Relaxed structures: InAl4As2Sb3

Films of InAl4As2Sb3 with (010) faces were cut to different thicknesses. Each has the bulk's composition, and bare surfaces. Indices refer to the conventional cell of the ordered crystal (Cm). The in-plane lattice was held at the bulk's, and all atoms relaxed.

The (010) surface of InAl4As2Sb3 (Cm), 4.3 Å film, relaxed in HSE06:
20
Lattice="12.7919 -0.0049 0 -2.8949 10.0696 0 0 0 15.1353" pbc="T T F"
Sb 11.064 0.361 6.021
Sb -0.144 4.687 5.981
Sb 1.165 8.785 6.042
As 5.505 2.653 6.581
As 6.755 6.564 6.621
Al -0.56 7.063 7.084
In 10.833 2.907 7.177
Al 3.782 1.057 7.253
Al 6.554 8.858 7.409
Al 5.255 4.871 7.562
Al -2.589 9.908 7.573
Al 1.605 3.825 7.726
Al 8.73 6.09 7.882
In 2.99 7.944 7.958
Al 7.283 2.026 8.051
As 1.807 1.531 8.514
As 10.453 7.686 8.555
Sb 9.009 3.747 9.093
Sb 3.221 5.398 9.115
Sb 4.805 9.719 9.154

The (010) surface of InAl4As2Sb3 (Cm), 4.3 Å film, relaxed in PBEsol:
20
Lattice="12.7469 0.0002 0 -2.8807 10.0446 0 0 0 15.1353" pbc="T T F"
Sb 11.055 0.373 6.029
Sb -0.156 4.683 6.017
Sb 1.119 8.763 6.046
As 5.463 2.65 6.506
As 6.746 6.554 6.559
In 10.802 2.895 7.222
Al -0.567 7.043 7.156
Al 3.769 1.061 7.273
Al 6.553 8.833 7.4
Al 5.268 4.856 7.538
Al -2.546 9.878 7.597
Al 1.62 3.811 7.736
Al 8.702 6.084 7.862
In 2.989 7.918 7.913
Al 7.247 2.021 7.979
As 1.812 1.532 8.576
As 10.396 7.672 8.629
Sb 8.933 3.741 9.089
Sb 3.241 5.396 9.106
Sb 4.777 9.705 9.119

The (010) surface of InAl4As2Sb3 (Cm), 4.3 Å film, relaxed in r2SCAN:
20
Lattice="12.7996 -0.0079 0 -2.899 10.0781 0 0 0 15.1353" pbc="T T F"
Sb 11.056 0.357 6.013
Sb -0.141 4.691 5.969
Sb 1.18 8.794 6.038
As 5.51 2.656 6.614
As 6.749 6.565 6.65
Al -0.553 7.071 7.067
In 10.843 2.907 7.171
Al 3.787 1.055 7.254
Al 6.549 8.862 7.414
Al 5.248 4.874 7.578
Al -2.602 9.917 7.558
Al 1.599 3.827 7.721
Al 8.738 6.09 7.881
In 2.994 7.95 7.965
Al 7.296 2.028 8.068
As 1.798 1.529 8.486
As 10.461 7.691 8.522
Sb 9.029 3.751 9.097
Sb 3.207 5.4 9.122
Sb 4.809 9.726 9.166

The (010) surface of InAl4As2Sb3 (Cm), 6.4 Å film, relaxed in HSE06:
30
Lattice="12.7919 -0.0049 0 -2.8949 10.0696 0 0 0 17.2706" pbc="T T F"
Sb 1.16 8.778 6.073
Sb 11.57 0.202 6.19
Sb 0.143 4.657 6.194
As 5.594 2.542 6.424
As 7.118 6.453 6.423
In 10.888 2.849 6.779
Al -0.649 7.071 6.949
Al 6.636 8.77 6.946
Al 3.662 1.158 6.987
Al 5.317 4.9 6.993
As 1.884 1.608 8.635
Al 6.684 2.165 8.635
Sb 8.919 3.634 8.635
Al 1.145 4.024 8.635
Sb 3.342 5.546 8.635
Al 8.268 6.219 8.635
As 10.425 7.589 8.635
In 2.363 8.224 8.635
Sb 4.779 9.691 8.635
Al 9.836 10.023 8.635
Al 3.662 1.158 10.284
Al 5.317 4.9 10.278
Al -0.649 7.071 10.321
Al 6.636 8.77 10.325
In 10.888 2.849 10.492
As 5.594 2.542 10.846
As 7.118 6.453 10.848
Sb 11.57 0.202 11.081
Sb 0.143 4.657 11.076
Sb 1.16 8.778 11.198

The (010) surface of InAl4As2Sb3 (Cm), 6.4 Å film, relaxed in PBEsol:
30
Lattice="12.7469 0.0002 0 -2.8807 10.0446 0 0 0 17.2706" pbc="T T F"
Sb 1.166 8.756 6.06
Sb 11.54 0.201 6.188
Sb 0.162 4.645 6.189
As 5.583 2.534 6.409
As 7.107 6.437 6.407
In 10.87 2.843 6.809
Al 3.656 1.153 7.003
Al 5.313 4.887 7.02
Al -0.632 7.052 6.972
Al 6.624 8.747 6.976
As 1.869 1.604 8.635
Al 6.627 2.175 8.635
Sb 8.877 3.635 8.635
Al 1.116 4.011 8.635
Sb 3.313 5.542 8.635
Al 8.22 6.225 8.635
As 10.379 7.58 8.635
In 2.31 8.217 8.635
Sb 4.74 9.675 8.635
Al 9.794 10.011 8.635
Al 3.656 1.153 10.268
Al 5.313 4.887 10.25
Al -0.632 7.052 10.299
Al 6.624 8.747 10.295
In 10.87 2.843 10.462
As 5.583 2.534 10.862
As 7.107 6.437 10.864
Sb 11.54 0.201 11.082
Sb 0.162 4.645 11.082
Sb 1.166 8.756 11.211

The (010) surface of InAl4As2Sb3 (Cm), 6.4 Å film, relaxed in r2SCAN:
30
Lattice="12.7996 -0.0079 0 -2.899 10.0781 0 0 0 17.2706" pbc="T T F"
Sb 1.153 8.789 6.067
Sb 11.582 0.193 6.186
Sb 0.144 4.66 6.19
As 5.59 2.549 6.428
As 7.118 6.453 6.428
In 10.9 2.843 6.777
Al -0.655 7.076 6.942
Al 6.641 8.771 6.939
Al 3.66 1.164 6.979
Al 5.316 4.905 6.988
As 1.889 1.608 8.635
Al 6.685 2.168 8.635
Sb 8.928 3.632 8.635
Al 1.146 4.022 8.635
Sb 3.341 5.555 8.635
Al 8.277 6.22 8.635
As 10.434 7.589 8.635
In 2.355 8.238 8.635
Sb 4.784 9.699 8.635
Al 9.849 10.025 8.635
Al 3.66 1.164 10.291
Al 5.316 4.905 10.283
Al -0.655 7.076 10.329
Al 6.641 8.771 10.332
In 10.9 2.843 10.494
As 5.59 2.549 10.842
As 7.118 6.453 10.843
Sb 11.582 0.193 11.085
Sb 0.144 4.66 11.08
Sb 1.153 8.789 11.204

The (010) surface of InAl4As2Sb3 (Cm), 8.5 Å film, relaxed in HSE06:
40
Lattice="12.7919 -0.0049 0 -2.8949 10.0696 0 0 0 19.4059" pbc="T T F"
Sb 1.078 8.766 6.001
Sb 11.607 0.238 6.126
Sb 0.135 4.666 6.207
As 5.616 2.515 6.411
As 7.126 6.463 6.427
In 10.934 2.842 6.921
Al 6.731 8.785 7.001
Al 3.742 1.105 7.099
Al 5.405 4.848 7.099
Al -0.608 7.053 7.105
In 2.557 8.103 8.333
Al 6.784 2.112 8.534
Al 1.262 3.954 8.532
Al -2.854 10.039 8.5
Al 8.317 6.242 8.573
Sb 4.861 9.674 8.631
As 1.987 1.567 8.737
Sb 8.94 3.657 8.697
Sb 3.454 5.46 8.723
As 10.448 7.589 8.753
Sb 11.298 0.423 10.683
As 5.5 2.557 10.653
As 6.935 6.6 10.669
Sb 1.097 8.694 10.709
Al 3.369 1.21 10.833
Sb -0.087 4.642 10.775
Al 4.989 5.001 10.906
Al -1.059 7.149 10.871
Al 6.211 8.986 10.874
In 10.4 3.066 11.073
Al 7.235 2.016 12.301
Al 8.69 6.138 12.307
Al -2.439 9.885 12.307
Al 1.783 3.753 12.405
In 3.091 7.879 12.484
As 2.177 1.431 12.979
As 10.564 7.547 12.995
Sb 5.084 9.699 13.199
Sb 3.763 5.275 13.28
Sb 8.922 3.729 13.405

The (010) surface of InAl4As2Sb3 (Cm), 8.5 Å film, relaxed in PBEsol:
40
Lattice="12.7469 0.0002 0 -2.8807 10.0446 0 0 0 19.4059" pbc="T T F"
Sb 1.07 8.75 5.993
Sb 11.586 0.239 6.132
Sb 0.142 4.662 6.213
As 5.597 2.505 6.382
As 7.118 6.443 6.405
In 10.919 2.831 6.966
Al 6.731 8.757 7.026
Al 3.736 1.103 7.124
Al 5.407 4.829 7.122
Al -0.589 7.041 7.145
In 2.533 8.088 8.324
Al 6.742 2.112 8.517
Al 1.242 3.943 8.541
Al -2.842 10.019 8.512
Al 8.283 6.24 8.564
Sb 4.837 9.656 8.625
Sb 8.9 3.653 8.706
Sb 3.434 5.452 8.722
As 1.975 1.566 8.756
As 10.404 7.579 8.774
As 5.471 2.557 10.632
As 6.908 6.589 10.65
Sb 11.247 0.43 10.684
Sb 1.086 8.676 10.699
Al 3.35 1.217 10.842
Sb -0.096 4.634 10.781
Al 4.972 4.997 10.894
Al -1.072 7.135 10.889
Al 6.175 8.966 10.865
In 10.346 3.066 11.082
Al 7.225 2.018 12.261
Al 8.669 6.125 12.282
Al -2.407 9.852 12.284
Al 1.797 3.735 12.38
In 3.105 7.853 12.439
As 2.185 1.42 13.001
As 10.53 7.527 13.024
Sb 5.075 9.684 13.193
Sb 3.772 5.261 13.274
Sb 8.884 3.728 13.413

The (010) surface of InAl4As2Sb3 (Cm), 8.5 Å film, relaxed in r2SCAN:
40
Lattice="12.7996 -0.0079 0 -2.899 10.0781 0 0 0 19.4059" pbc="T T F"
Sb 1.073 8.778 5.994
Sb 11.623 0.23 6.126
Sb 0.139 4.67 6.212
As 5.613 2.518 6.417
As 7.128 6.463 6.432
In 10.945 2.837 6.916
Al 6.733 8.786 6.981
Al 3.735 1.111 7.086
Al 5.401 4.852 7.084
Al -0.617 7.061 7.091
In 2.551 8.113 8.333
Al 6.786 2.114 8.536
Al 1.262 3.953 8.543
Al -2.853 10.046 8.507
Al 8.324 6.246 8.574
Sb 4.865 9.681 8.614
As 1.991 1.567 8.734
Sb 8.947 3.658 8.689
Sb 3.456 5.466 8.714
As 10.456 7.591 8.746
Sb 11.305 0.423 10.692
As 5.505 2.556 10.66
As 6.941 6.602 10.672
Sb 1.097 8.701 10.717
Al 3.374 1.211 10.832
Sb -0.085 4.646 10.792
Al 4.996 5.003 10.899
Al -1.063 7.157 10.87
Al 6.213 8.988 10.863
In 10.4 3.07 11.073
Al 7.232 2.018 12.315
Al 8.685 6.146 12.32
Al -2.448 9.895 12.322
Al 1.782 3.751 12.425
In 3.096 7.88 12.49
As 2.178 1.428 12.974
As 10.563 7.553 12.989
Sb 5.09 9.705 13.194
Sb 3.774 5.273 13.28
Sb 8.922 3.735 13.412
